Relaxed structures: Cd5ZnSeTe5

In Cd5ZnSeTe5, one Te atom in 15 (site 1 of 5) was replaced by P or Sb. All runs used one cell of 36 atoms, in which the atoms and the lattice relaxed.

Cd5ZnSeTe5 (Cm), relaxed in r2SCAN:
{"group": "Cm", "cell": {"a": 16.805, "b": 4.52, "c": 10.834, "beta": 105.79}, "sites": [["Cd", "2a", 0.0532, 0.5, 0.115], ["Cd", "2a", 0.1107, 0.5, 0.7171], ["Cd", "2a", 0.23, 0, 0.4321], ["Cd", "2a", 0.282, 0, 0.0758], ["Cd", "2a", 0.389, 0.5, 0.776], ["Se", "2a", 0.3587, 0, 0.3278], ["Te", "2a", 0.0083, 0, 0.6368], ["Te", "2a", 0.0628, 0, 0.2732], ["Te", "2a", 0.1802, 0.5, 0.9901], ["Te", "2a", 0.2366, 0.5, 0.5893], ["Te", "2a", 0.3997, 0, 0.9321], ["Zn", "2a", 0.4386, 0.5, 0.3848]]}

Cd5ZnSeTe5 (Cm), relaxed in PBEsol:
{"group": "Cm", "cell": {"a": 16.638, "b": 4.476, "c": 10.724, "beta": 105.77}, "sites": [["Cd", "2a", 0.0535, 0.5, 0.115], ["Cd", "2a", 0.1106, 0.5, 0.7169], ["Cd", "2a", 0.2301, 0, 0.4325], ["Cd", "2a", 0.2817, 0, 0.0754], ["Cd", "2a", 0.3892, 0.5, 0.7765], ["Se", "2a", 0.3586, 0, 0.3276], ["Te", "2a", 0.0082, 0, 0.6369], ["Te", "2a", 0.0632, 0, 0.2733], ["Te", "2a", 0.1802, 0.5, 0.9895], ["Te", "2a", 0.2368, 0.5, 0.5896], ["Te", "2a", 0.3998, 0, 0.9325], ["Zn", "2a", 0.4382, 0.5, 0.3842]]}

Cd5ZnSeTe5 (Cm), relaxed in r2SCAN+D3(BJ)-ATM:
{"group": "Cm", "cell": {"a": 16.728, "b": 4.496, "c": 10.787, "beta": 105.84}, "sites": [["Cd", "2a", 0.0532, 0.5, 0.1149], ["Cd", "2a", 0.111, 0.5, 0.7173], ["Cd", "2a", 0.23, 0, 0.4316], ["Cd", "2a", 0.2821, 0, 0.0761], ["Cd", "2a", 0.3893, 0.5, 0.7759], ["Se", "2a", 0.3589, 0, 0.3281], ["Te", "2a", 0.0083, 0, 0.6367], ["Te", "2a", 0.0626, 0, 0.2734], ["Te", "2a", 0.1801, 0.5, 0.9902], ["Te", "2a", 0.2366, 0.5, 0.5891], ["Te", "2a", 0.3994, 0, 0.9321], ["Zn", "2a", 0.4384, 0.5, 0.3847]]}

P substituting for Te (site 1 of 5) in Cd5ZnSeTe5 (Cm), 1 in 15, relaxed in r2SCAN:
36
Lattice="-8.3751 6.7179 0.0163 8.3751 6.7179 -0.0163 2.9213 0 -10.3564" pbc="T T T"
Cd 7.378 4.479 -9.59
Cd -0.922 6.74 -9.554
Cd 7.453 8.935 -9.57
Cd 3.49 2.248 -9.178
Cd 3.49 6.71 -9.178
Cd 3.484 11.197 -9.151
Te 3.165 4.479 -7.499
Te -5.211 6.728 -7.498
Te 3.164 8.948 -7.514
Se -0.408 11.197 -6.963
Se -0.394 2.225 -6.933
Se -0.394 6.732 -6.933
Zn 9.105 6.722 -6.37
Zn 0.73 8.953 -6.354
Zn 0.847 4.479 -6.095
Cd 5.521 4.479 -5.878
Cd -2.855 6.733 -5.865
Cd 5.52 8.942 -5.882
Te -3.176 4.479 -4.216
Te 5.113 6.71 -4.223
Te -3.262 8.965 -4.207
P 1.192 4.479 -3.798
Te -7.158 6.738 -3.727
Te 1.217 8.938 -3.744
Cd 2.518 2.482 -3.045
Cd 2.518 6.475 -3.045
Cd 2.71 11.197 -2.913
Cd -0.932 4.479 -2.492
Cd 7.174 6.731 -2.337
Cd -1.201 8.945 -2.321
Te -1.468 2.302 -0.734
Te -1.468 6.656 -0.734
Te -1.488 11.197 -0.683
Te 3.035 6.724 -0.176
Te -5.34 8.951 -0.16
Te -5.316 4.479 -0.064

P substituting for Te (site 1 of 5) in Cd5ZnSeTe5 (Cm), 1 in 15, relaxed in PBEsol:
36
Lattice="-8.2901 6.649 0.0149 8.2901 6.649 -0.0149 2.89 0 -10.2541" pbc="T T T"
Cd 7.296 4.433 -9.499
Cd -0.919 6.669 -9.464
Cd 7.371 8.845 -9.478
Cd 3.457 2.225 -9.089
Cd 3.457 6.64 -9.089
Cd 3.447 11.082 -9.06
Te 3.137 4.433 -7.423
Te -5.153 6.66 -7.422
Te 3.137 8.854 -7.437
Se -0.39 2.21 -6.868
Se -0.39 6.656 -6.868
Se -0.406 11.082 -6.899
Zn 9.009 6.652 -6.309
Zn 0.719 8.862 -6.294
Zn 0.828 4.433 -6.045
Cd 5.465 4.433 -5.818
Cd -2.826 6.662 -5.806
Cd 5.464 8.852 -5.82
Te -3.144 4.433 -4.168
Te 5.06 6.642 -4.178
Te -3.23 8.872 -4.163
P 1.18 4.433 -3.758
Te -7.084 6.671 -3.689
Te 1.206 8.843 -3.704
Cd 2.496 2.453 -3.012
Cd 2.496 6.412 -3.012
Cd 2.678 11.082 -2.884
Cd -0.924 4.433 -2.461
Cd 7.101 6.662 -2.309
Cd -1.189 8.852 -2.294
Te -1.454 2.281 -0.724
Te -1.454 6.584 -0.724
Te -1.475 11.082 -0.674
Te 3.004 6.658 -0.183
Te -5.286 8.857 -0.168
Te -5.265 4.433 -0.07

P substituting for Te (site 1 of 5) in Cd5ZnSeTe5 (Cm), 1 in 15, relaxed in r2SCAN+D3(BJ)-ATM:
36
Lattice="-8.337 6.6796 0.0205 8.337 6.6796 -0.0205 2.9133 0 -10.3085" pbc="T T T"
Cd 7.346 4.453 -9.544
Cd -0.913 6.701 -9.505
Cd 7.424 8.884 -9.526
Cd 3.48 2.236 -9.138
Cd 3.48 6.67 -9.138
Cd 3.47 11.133 -9.109
Te 3.151 4.453 -7.463
Te -5.187 6.691 -7.456
Te 3.15 8.895 -7.477
Se -0.385 2.217 -6.898
Se -0.385 6.689 -6.898
Se -0.401 11.133 -6.927
Zn 9.066 6.684 -6.344
Zn 0.729 8.902 -6.323
Zn 0.837 4.453 -6.074
Cd 5.499 4.453 -5.857
Cd 5.499 8.893 -5.861
Cd -2.838 6.693 -5.841
Te -3.158 4.453 -4.192
Te 5.092 6.673 -4.205
Te -3.245 8.913 -4.185
P 1.19 4.453 -3.786
Te -7.121 6.699 -3.705
Te 1.216 8.887 -3.725
Cd 2.513 2.468 -3.031
Cd 2.513 6.438 -3.031
Cd 2.703 11.133 -2.896
Cd -0.92 4.453 -2.48
Cd 7.146 6.693 -2.329
Cd -1.191 8.893 -2.309
Te -1.465 2.292 -0.73
Te -1.465 6.615 -0.73
Te -1.487 11.133 -0.678
Te 3.02 6.688 -0.18
Te -5.317 8.898 -0.159
Te -5.295 4.453 -0.058

Sb substituting for Te (site 1 of 5) in Cd5ZnSeTe5 (Cm), 1 in 15, relaxed in r2SCAN:
36
Lattice="-8.4153 6.7111 0.018 8.4153 6.7111 -0.018 2.9371 0 -10.5002" pbc="T T T"
Cd 7.453 4.474 -9.714
Cd -0.958 6.718 -9.682
Cd 7.457 8.941 -9.7
Cd 3.497 2.234 -9.311
Cd 3.497 6.715 -9.311
Cd 3.492 11.185 -9.283
Te 3.204 4.474 -7.647
Te -5.227 6.716 -7.599
Te 3.188 8.943 -7.617
Se -0.423 2.218 -7.071
Se -0.423 6.73 -7.071
Se -0.415 11.185 -7.066
Zn 9.166 6.715 -6.486
Zn 0.751 8.944 -6.468
Zn 0.803 4.474 -6.402
Cd 5.532 4.474 -5.98
Cd -2.874 6.699 -5.951
Cd 5.541 8.96 -5.969
Te -3.232 4.474 -4.265
Te 5.211 6.715 -4.304
Te -3.204 8.944 -4.286
Sb 1.166 4.474 -3.844
Te -7.203 6.736 -3.808
Te 1.213 8.923 -3.826
Cd 2.707 2.329 -2.983
Cd 2.707 6.619 -2.983
Cd 2.693 11.185 -2.965
Cd -1.132 4.474 -2.365
Cd 7.231 6.72 -2.365
Cd -1.184 8.939 -2.347
Te -1.509 2.243 -0.692
Te -1.509 6.706 -0.692
Te -1.485 11.185 -0.698
Te -5.372 4.474 -0.1
Te 3.051 6.715 -0.133
Te -5.365 8.944 -0.115

Sb substituting for Te (site 1 of 5) in Cd5ZnSeTe5 (Cm), 1 in 15, relaxed in PBEsol:
36
Lattice="-8.3335 6.6421 0.0172 8.3335 6.6421 -0.0172 2.9078 0 -10.3943" pbc="T T T"
Cd 7.376 4.428 -9.62
Cd -0.955 6.65 -9.586
Cd 7.378 8.848 -9.603
Cd 3.467 2.211 -9.218
Cd 3.467 6.645 -9.218
Cd 3.463 11.07 -9.19
Te 3.177 4.428 -7.566
Te -5.17 6.648 -7.521
Te 3.163 8.851 -7.538
Se -0.419 2.199 -7
Se -0.419 6.657 -7
Se -0.413 11.07 -6.998
Zn 9.074 6.644 -6.422
Zn 0.74 8.854 -6.405
Zn 0.786 4.428 -6.347
Cd 5.478 4.428 -5.917
Cd -2.845 6.629 -5.889
Cd 5.488 8.87 -5.907
Te 5.161 6.647 -4.258
Te -3.2 4.428 -4.216
Te -3.172 8.851 -4.241
Sb 1.151 4.428 -3.802
Te -7.132 6.669 -3.769
Te 1.201 8.829 -3.786
Cd 2.681 2.304 -2.955
Cd 2.681 6.552 -2.955
Cd 2.663 11.07 -2.939
Cd -1.126 4.428 -2.332
Cd 7.163 6.651 -2.339
Cd -1.17 8.847 -2.321
Te -1.497 2.219 -0.68
Te -1.497 6.638 -0.68
Te -1.471 11.07 -0.687
Te -5.319 4.428 -0.107
Te 3.02 6.646 -0.14
Te -5.313 8.852 -0.123

Sb substituting for Te (site 1 of 5) in Cd5ZnSeTe5 (Cm), 1 in 15, relaxed in r2SCAN+D3(BJ)-ATM:
36
Lattice="-8.3771 6.6745 0.0219 8.3771 6.6745 -0.0219 2.9288 0 -10.4493" pbc="T T T"
Cd 7.422 4.45 -9.666
Cd 7.425 8.893 -9.653
Cd -0.952 6.681 -9.632
Cd 3.485 2.221 -9.268
Cd 3.485 6.678 -9.268
Cd 3.477 11.124 -9.238
Te 3.189 4.45 -7.608
Te -5.203 6.681 -7.555
Te 3.174 8.893 -7.577
Se -0.415 2.209 -7.033
Se -0.415 6.69 -7.033
Se -0.407 11.124 -7.027
Zn 9.126 6.678 -6.456
Zn 0.794 4.45 -6.377
Zn 0.749 8.896 -6.434
Cd 5.51 4.45 -5.958
Cd -2.856 6.66 -5.925
Cd 5.521 8.914 -5.946
Te 5.191 6.68 -4.287
Te -3.186 8.894 -4.265
Te -3.215 4.45 -4.239
Sb 1.167 4.45 -3.829
Te -7.165 6.701 -3.786
Te 1.212 8.873 -3.807
Cd 2.701 2.318 -2.97
Cd 2.701 6.581 -2.97
Cd 2.683 11.124 -2.95
Cd -1.119 4.45 -2.353
Cd 7.205 6.684 -2.358
Cd -1.172 8.889 -2.336
Te -1.507 2.231 -0.688
Te -1.507 6.668 -0.688
Te -1.484 11.124 -0.694
Te -5.353 4.45 -0.096
Te 3.035 6.679 -0.135
Te -5.342 8.895 -0.113
